Orthorhombic Ti2Au3In3 from first principles

This crystal was built from Hf2Au3Ga3 (Amm2; itself made from RhZn3 by substitution) by replacing Ga by In, then replacing Hf by Ti.

Method
Quantum ESPRESSO relaxed the cell in PBEsol, with GBRV 1.5 ultrasoft PBEsol pseudopotentials, cutoffs of 50 Ry for the orbitals and 400 Ry for the density, and Gaussian smearing of 0.1 eV. That geometry also served for r2SCAN (GPAW). A copy was also relaxed with the machine-learned potential SevenNet-l3i5.

Computing times, on virtual CPUs of a shared server
Method | k-points | One run
PBEsol (Quantum ESPRESSO) | 8×7×7 | 3.6 min on 8 CPUs
r2SCAN (GPAW) | 8×7×7 | not given
SevenNet-l3i5 | n/a | under 1 s on 1 CPU
One run is the wall time to compute the 8-atom cell from scratch, at fixed geometry with those k-points, plus any analysis of its bands, orbitals and charges, which differs between methods.

The density of states is a broadened average over interpolated bands, and can be 20% or more from the value at the Fermi level itself.

Structure
The crystal is orthorhombic (Amm2). Its primitive cell in extended XYZ format, in Å:
8
Lattice="0 0 -4.7198 5.0619 3.0538 0 5.0619 -3.0538 0" pbc="T T T"
In 4.279 -1.494 -2.36
In 4.279 1.494 -2.36
In 8.395 0 0
Ti 3.207 0 0
Ti 6.753 0 -2.36
Au 1.765 0 -2.36
Au 5.908 1.45 0
Au 5.908 -1.45 0

Properties
Method | Formation energy (eV/atom) | Volume per atom (Å³) | Density of states at E_F (states/eV per atom)
PBEsol | −0.220 | 18.24 | 0.65
SevenNet-l3i5 | −0.190 | 19.26 | n/a
r2SCAN | n/a | n/a | 0.59

It has no band gap in PBEsol, and the states at the Fermi level are mainly Ti d.

Stability
At 0 K, SevenNet-l3i5 finds a vibration that is very soft or unstable.